HfNbCSi (R3m)

HfNbCSi was modelled from TiNbCSi (R3m; itself made from TiNbC2 by substitution) by replacing Ti by Hf.

The geometry is from PBE (GPAW, 550 eV cutoff) under symmetry constraints. Values from the machine-learned potential PET-MAD-S 1.6 follow a separate relaxation.

Computing times, on virtual CPUs of a shared server
Method | k-points | One run
PBE (GPAW) | 13×13×13 | 93 s on 8 CPUs
LAK (VASP) | 13×13×13 | not given
PET-MAD-S 1.6 | n/a | under 1 s on 1 CPU
One run is the wall time to compute the 4-atom cell from scratch, at fixed geometry with those k-points, plus any analysis of its bands, orbitals and charges, which differs between methods.

A machine-learned potential finds that this structure, once disturbed, distorts and gains at least 30 meV per atom. The density of states is a broadened average over interpolated bands, and can be 20% or more from the value at the Fermi level itself. The formation energy's elemental references include diamond-cubic C. The Fermi velocity is from interpolated bands, which at times puts it 10 to 20% too low.

The crystal is trigonal (R3m). Its primitive cell in POSCAR format:
HfNbCSi
1.0
1.6112 2.7907 0
-1.6112 2.7907 0
0 -1.8605 6.6426
C Si Hf Nb
1 1 1 1
Direct
0.7477 0.7477 0.243
0.2533 0.2533 0.76
0.4783 0.4783 0.4349
0.0207 0.0207 0.0621

At 0 K, PET-MAD-S 1.6 finds it unstable, with imaginary vibration in a supercell of 16 atoms (down to 156i cm⁻¹).

Property | PBE | PET-MAD-S 1.6
Formation energy (eV/atom) | −0.578 | −0.673
Volume per atom (Å³) | 14.93 | 14.69
Bulk modulus (GPa) | n/a | 167
Density of states at E_F (states/eV per atom) | 0.70 | n/a
Mean Fermi velocity (10⁵ m/s) | 3.4 | n/a

It has no band gap in PBE, and the states at the Fermi level are mainly Nb d and Hf d.